Relaxed structures from a DFT study of Si on Hf's site in HfO2 (P21/c); neutral, Si relaxed off the site

They can include metastable forms, forms that only their symmetry keeps from distorting, and reference structures, such as a clean host or a free molecule. Many lattices were held, and may come from another functional.

A supercell with the defect (23 Hf, 48 O and 1 Si atoms), relaxed in r2SCAN:
72
Lattice="5.95 -5.1583 -5.2013 5.95 5.1583 -5.2013 9.3195 0 5.1823" pbc="T T T"
Si 13.308 0.136 -8.936
O 11.041 1.396 -7.842
O 11.602 -1.434 -7.567
O 13.411 0.716 -7.313
O 8.39 0.843 -6.98
Hf 10.162 -0.223 -6.731
Hf 15.277 -0.227 -6.719
Hf 7.328 2.357 -6.302
O 14.061 -1.689 -6.022
O 9.018 3.43 -6.003
O 8.937 -1.723 -5.943
O 15.861 1.238 -5.356
O 10.8 1.22 -5.294
O 6.196 -1.172 -5.106
O 16.391 -1.244 -5.111
O 11.265 -1.288 -5.031
O 6.351 4.361 -4.743
O 13.148 1.591 -4.555
O 7.924 -3.637 -4.454
O 8.037 1.742 -4.383
Hf 9.701 -2.369 -4.122
Hf 14.818 -2.362 -4.149
Hf 9.793 2.732 -4.145
Hf 14.764 2.786 -4.138
Hf 4.688 2.874 -4.039
Hf 6.844 0.234 -3.695
Hf 11.939 0.193 -3.689
Hf 17.005 0.228 -3.704
O 8.648 4.309 -3.473
O 8.536 -0.895 -3.404
O 13.633 -0.901 -3.384
O 18.674 -0.884 -3.381
O 15.451 1.341 -2.756
O 10.324 -3.842 -2.734
O 5.289 1.285 -2.724
O 10.397 1.314 -2.717
O 5.808 -1.321 -2.517
O 10.84 -1.329 -2.478
O 15.926 -1.326 -2.52
O 10.864 3.828 -2.48
O 12.742 0.967 -1.87
O 12.64 -4.268 -1.841
O 2.51 0.884 -1.82
O 7.601 0.869 -1.798
Hf 4.214 -0.231 -1.545
Hf 9.285 -0.227 -1.517
Hf 14.391 -0.192 -1.52
Hf 6.373 -2.851 -1.184
Hf 11.499 -2.771 -1.083
Hf 16.556 -2.795 -1.148
Hf 6.397 2.336 -1.071
Hf 11.575 2.384 -1.063
O 8.123 -1.783 -0.874
O 13.117 -1.583 -0.787
O 13.333 3.522 -0.735
O 14.86 -3.646 -0.351
O 10.002 1.263 -0.157
O 4.838 1.223 -0.111
O 15.062 1.38 -0.129
O 5.383 -1.296 0.085
O 10.371 -1.259 0.144
O 12.215 -3.441 0.779
O 7.173 1.685 0.796
O 12.305 1.728 0.793
Hf 13.979 -2.397 1.064
Hf 5.972 0.207 1.497
Hf 11.11 0.218 1.494
O 7.666 -0.895 1.802
O 12.776 -0.892 1.799
O 9.537 1.32 2.397
O 9.983 -1.296 2.805
Hf 8.445 -0.103 3.695

A supercell with the defect (47 Hf, 96 O and 1 Si atoms), relaxed in r2SCAN:
144
Lattice="-4.2297 10.3166 -5.1886 -4.2297 -10.3166 -5.1886 -6.8102 0 10.3962" pbc="T T T"
O -8.75 -1.424 -7.56
O -6.955 0.726 -7.28
O -6.82 -4.252 -7.002
Hf -10.194 -0.192 -6.713
Hf -8.048 2.325 -6.348
Hf -8.018 -2.799 -6.247
O -6.279 3.381 -6.07
O -6.297 -1.687 -5.989
O -4.643 -8.817 -5.499
O -4.482 -3.886 -5.3
O -9.566 1.25 -5.267
O -4.484 1.246 -5.334
O -4.435 6.499 -5.296
O -9.079 -1.251 -5.029
O -7.21 1.61 -4.522
O -7.253 -3.439 -4.361
O -7.223 6.914 -4.342
Hf -5.535 -7.549 -4.105
Hf -10.64 -2.361 -4.103
Hf -5.542 -2.365 -4.092
Hf -5.571 2.783 -4.149
Hf -5.504 8.031 -4.025
Hf -8.416 -4.949 -3.666
Hf -3.357 -4.938 -3.676
Hf -8.427 0.207 -3.673
Hf -3.339 0.223 -3.671
Hf -8.424 5.388 -3.678
Hf -3.35 5.391 -3.674
O -6.707 -6.007 -3.383
O -11.812 -0.871 -3.38
O -6.709 -0.878 -3.377
O -6.743 4.261 -3.422
O -9.989 -3.832 -2.694
O -4.884 -3.809 -2.688
O -9.991 1.328 -2.695
O -4.921 1.333 -2.732
O -4.918 6.444 -2.712
O -5.073 -8.9 -2.633
O -4.381 -6.453 -2.491
O -9.503 -1.325 -2.459
O -4.379 -1.317 -2.461
O -9.506 3.831 -2.48
O -4.425 3.833 -2.503
O -7.682 -4.29 -1.771
O -2.577 -4.275 -1.768
O -12.781 0.877 -1.798
O -7.673 0.889 -1.811
O -2.632 0.877 -1.795
O -7.696 6.017 -1.789
Hf -5.963 -5.369 -1.515
Hf -11.071 -0.207 -1.51
Hf -5.964 -0.209 -1.512
Hf -5.979 4.942 -1.523
Hf -8.843 -2.788 -1.076
Hf -8.864 2.36 -1.08
Hf -3.784 2.394 -1.08
Hf -8.858 7.522 -1.064
Hf -3.706 -2.761 -1.038
O -7.151 -6.861 -0.791
O -12.206 -1.725 -0.794
O -7.14 -1.703 -0.787
O -7.167 3.449 -0.804
O -2.134 3.533 -0.795
O -7.165 8.607 -0.781
O -1.922 -1.679 -0.742
O -10.42 -3.906 -0.104
O -5.289 -3.893 -0.105
O -10.44 1.246 -0.098
O -5.357 1.263 -0.119
O -10.43 6.396 -0.099
O -5.34 6.404 -0.105
O -9.94 -6.399 0.111
O -4.829 -6.423 0.095
O -9.914 -1.254 0.135
O -4.83 -1.24 0.124
O -9.963 3.884 0.128
O -4.866 3.918 0.109
O -14.872 -0.8 0.461
O -8.121 -8.598 0.809
O -13.192 -3.418 0.822
O -8.115 -3.447 0.821
O -13.292 1.521 0.771
O -8.134 1.71 0.806
O -3.07 1.745 0.808
O -8.127 6.865 0.82
Hf -6.399 -7.524 1.078
Hf -11.443 -2.412 1.075
Hf -6.401 -2.36 1.095
Hf -11.521 2.781 1.089
Hf -6.415 2.795 1.076
Hf -9.28 -4.954 1.53
Si -13.883 0.14 1.492
Hf -9.294 0.217 1.524
Hf -4.212 0.239 1.526
Hf -9.303 5.366 1.507
O -7.589 -6.042 1.82
O -7.592 -0.87 1.808
O -12.596 -0.849 1.753
O -2.522 -0.844 1.803
O -12.684 4.272 1.807
O -7.586 4.292 1.796
O -10.834 -3.834 2.496
O -5.775 -3.84 2.489
O -10.89 1.32 2.488
O -5.797 1.335 2.481
O -10.847 6.477 2.493
O -10.384 -6.487 2.702
O -10.39 -1.331 2.743
O -5.296 -1.332 2.727
O -10.373 3.821 2.701
O -5.272 3.83 2.704
O -10.377 9.001 2.822
O -8.554 -4.308 3.428
O -3.511 0.845 3.422
O -8.574 0.861 3.412
O -8.547 6.022 3.403
Hf -11.947 -5.368 3.697
Hf -6.848 -5.39 3.695
Hf -11.911 -0.232 3.711
Hf -6.844 -0.215 3.691
Hf -11.932 4.949 3.688
Hf -6.818 4.938 3.667
Hf -9.778 -7.956 4.084
Hf -9.712 -2.802 4.139
Hf -9.727 2.371 4.109
Hf -4.628 2.362 4.111
Hf -9.662 7.499 4.109
O -8.044 -6.893 4.44
O -8.014 -1.71 4.417
O -8.016 3.451 4.378
O -6.2 1.256 5.069
O -10.782 -6.366 5.308
O -5.719 -1.259 5.346
O -10.793 -1.244 5.326
O -10.825 3.94 5.299
O -8.982 -3.431 6.029
O -9.005 1.741 6.002
Hf -7.28 -2.345 6.321
Hf -7.278 2.808 6.261
Hf -5.05 0.222 6.707
O -8.425 -0.83 7.014
O -8.446 4.308 6.983
O -6.611 1.327 7.626
Hf -7.691 -0.104 8.922

A supercell with the defect (23 Hf, 48 O and 1 Si atoms), relaxed in HSE06:
72
Lattice="5.9533 -5.1465 -5.1997 5.9533 5.1465 -5.1997 9.3196 0 5.1751" pbc="T T T"
Si 13.308 0.141 -8.936
O 11.042 1.402 -7.839
O 11.588 -1.426 -7.561
O 13.414 0.728 -7.324
O 8.393 0.856 -6.993
Hf 10.156 -0.215 -6.733
Hf 15.274 -0.219 -6.724
Hf 7.329 2.357 -6.305
O 14.053 -1.669 -6.015
O 9.009 3.439 -5.995
O 8.927 -1.704 -5.933
O 15.867 1.244 -5.363
O 10.805 1.226 -5.295
O 6.185 -1.162 -5.107
O 16.382 -1.236 -5.116
O 11.255 -1.279 -5.031
O 6.343 4.359 -4.732
O 13.151 1.585 -4.569
O 7.927 -3.633 -4.466
O 8.044 1.73 -4.401
Hf 14.813 -2.349 -4.156
Hf 9.788 2.732 -4.151
Hf 9.697 -2.357 -4.126
Hf 14.759 2.786 -4.146
Hf 4.683 2.876 -4.039
Hf 6.843 0.24 -3.696
Hf 11.938 0.199 -3.691
Hf 17.005 0.233 -3.71
O 8.636 4.296 -3.465
O 8.525 -0.897 -3.395
O 13.624 -0.902 -3.378
O 18.666 -0.885 -3.377
O 15.456 1.343 -2.765
O 10.325 -3.829 -2.74
O 5.291 1.287 -2.727
O 10.402 1.317 -2.722
O 5.796 -1.308 -2.519
O 10.829 -1.318 -2.482
O 15.916 -1.314 -2.526
O 10.852 3.828 -2.484
O 12.64 -4.242 -1.859
O 12.745 0.981 -1.886
O 2.512 0.9 -1.834
O 7.604 0.886 -1.815
Hf 4.207 -0.223 -1.551
Hf 9.279 -0.219 -1.524
Hf 14.385 -0.184 -1.529
Hf 6.366 -2.836 -1.186
Hf 16.554 -2.781 -1.155
Hf 11.497 -2.757 -1.086
Hf 6.393 2.338 -1.073
Hf 11.573 2.385 -1.068
O 8.11 -1.761 -0.866
O 13.108 -1.564 -0.783
O 13.325 3.531 -0.732
O 14.861 -3.629 -0.363
O 10.005 1.268 -0.164
O 4.839 1.228 -0.116
O 15.067 1.388 -0.138
O 5.369 -1.288 0.081
O 10.359 -1.25 0.139
O 12.217 -3.436 0.76
O 7.173 1.679 0.78
O 12.308 1.722 0.773
Hf 13.973 -2.385 1.054
Hf 5.966 0.214 1.493
Hf 11.107 0.226 1.487
O 7.654 -0.893 1.805
O 12.764 -0.893 1.801
O 9.538 1.324 2.388
O 9.971 -1.285 2.8
Hf 8.434 -0.095 3.681

A supercell with the defect (23 Hf, 48 O and 1 Si atoms), relaxed in PBEsol:
72
Lattice="5.9388 -5.1564 -5.1834 5.9388 5.1564 -5.1834 9.2859 0 5.1461" pbc="T T T"
Si 13.2 0.146 -8.87
O 11.072 1.367 -7.853
O 11.632 -1.394 -7.583
O 13.395 0.729 -7.237
O 8.384 0.845 -6.951
Hf 10.151 -0.225 -6.716
Hf 15.238 -0.223 -6.706
Hf 7.3 2.353 -6.283
O 14.033 -1.701 -6.022
O 8.992 3.426 -6
O 8.921 -1.732 -5.945
O 10.762 1.235 -5.29
O 15.809 1.244 -5.334
O 6.185 -1.172 -5.096
O 16.354 -1.235 -5.115
O 11.232 -1.274 -5.045
O 6.3 4.354 -4.779
O 13.096 1.634 -4.516
O 7.87 -3.617 -4.414
O 8 1.757 -4.365
Hf 9.665 -2.364 -4.116
Hf 14.781 -2.349 -4.15
Hf 9.753 2.757 -4.138
Hf 14.735 2.804 -4.131
Hf 4.68 2.884 -4.043
Hf 6.811 0.246 -3.684
Hf 11.895 0.208 -3.691
Hf 16.952 0.238 -3.707
O 8.583 4.316 -3.464
O 8.508 -0.874 -3.413
O 13.6 -0.873 -3.407
O 18.632 -0.868 -3.4
O 10.287 -3.833 -2.725
O 5.261 1.311 -2.705
O 10.354 1.324 -2.715
O 15.403 1.345 -2.748
O 5.785 -1.316 -2.515
O 10.808 -1.328 -2.501
O 15.883 -1.322 -2.535
O 10.821 3.831 -2.5
O 12.684 0.944 -1.86
O 12.587 -4.285 -1.827
O 2.489 0.871 -1.8
O 7.564 0.86 -1.787
Hf 4.199 -0.224 -1.54
Hf 9.26 -0.223 -1.528
Hf 14.347 -0.195 -1.535
Hf 6.354 -2.837 -1.177
Hf 16.495 -2.799 -1.159
Hf 11.453 -2.772 -1.094
Hf 6.371 2.345 -1.077
Hf 11.526 2.383 -1.08
O 8.104 -1.781 -0.885
O 13.082 -1.6 -0.819
O 13.288 3.498 -0.779
O 14.8 -3.644 -0.367
O 9.957 1.268 -0.164
O 4.81 1.236 -0.109
O 15.003 1.368 -0.141
O 5.357 -1.277 0.071
O 10.348 -1.247 0.112
O 12.168 -3.417 0.777
O 7.133 1.715 0.799
O 12.253 1.75 0.783
Hf 13.939 -2.385 1.037
Hf 5.943 0.223 1.483
Hf 11.067 0.231 1.468
O 7.645 -0.864 1.766
O 12.743 -0.866 1.756
O 9.495 1.325 2.38
O 9.95 -1.3 2.751
Hf 8.417 -0.109 3.665
